Cu2InMnSe4 (I-42m)

The starting structure is a calculated one from the Alexandria database (agm004872682).

The geometry is from PBEsol (GPAW, 550 eV cutoff) under symmetry constraints. Values from the machine-learned potential MACE-MPA-0 and r2SCAN (VASP) follow a separate relaxation.

Computing times, on virtual CPUs of a shared Intel Xeon server
Method | k-points | One run
PBEsol (GPAW) | 9×9×9 | 4.1 min on 8 CPUs
MS-PBEl (VASP) | 9×9×9 | not given
r2SCAN (VASP) | 9×9×9 | not given
HSE06 (VASP) | 5×5×5 | not given
MACE-MPA-0 | n/a | under 1 s on 1 CPU
PBEsol+DMFT (w2dynamics) | 6×6×6 | not given
One run is the wall time to compute the 8-atom cell from scratch, at fixed geometry with those k-points, plus any analysis of its bands, orbitals and charges, which differs between methods. DMFT's k-points and times are for primitive cells, which can have fewer atoms, and one run covers its bands and all the iterations of its loop.

The formation energy's elemental references include antiferromagnetic fcc Mn. The density of states is a broadened average over interpolated bands, and can be 20% or more from the value at the Fermi level itself. The spins were started parallel, and another order may lie lower.

The crystal is tetragonal (I-42m). Its primitive cell in POSCAR format:
Cu2InMnSe4
1.0
-2.8315 2.8315 5.6322
2.8315 -2.8315 5.6322
2.8315 2.8315 -5.6322
Mn Cu Se In
1 2 4 1
Direct
0 0 0
0.25 0.75 0.5
0.75 0.25 0.5
0.8997 0.3713 0
0.6287 0.6287 0.5283
0.3713 0.8997 0
0.1003 0.1003 0.4717
0.5 0.5 0

At 0 K, MACE-MPA-0 finds no imaginary vibration in a supercell of 64 atoms.

Formation energy (eV/atom): PBEsol gives −0.314, MACE-MPA-0 gives −0.400, r2SCAN gives −0.569
Spin moment per atom (μB): PBEsol gives 0.50, r2SCAN gives 0.50
Volume per atom (Å³): PBEsol gives 22.58, MACE-MPA-0 gives 23.98, r2SCAN gives 23.40
Bulk modulus (GPa): MACE-MPA-0 gives 54
Density of states at E_F (states/eV per atom): PBEsol gives 0.31, r2SCAN gives 0.37

It has no band gap in PBEsol, and the states at the Fermi level are mainly Cu d, Se p and Mn d. Dynamical mean-field theory (PBEsol+DMFT in w2dynamics; U = 6 eV and J = 0.76 eV on Mn d; a static U of 3 eV on Se p) describes the paramagnet at 600 K. Such results depend on U and J, and some true Mott insulators stay metals. The paramagnet is a metal whose carriers scatter off the localised d electrons of Mn, so no mass enhancement is given. It has unscreened d moments of up to 4.2 μB.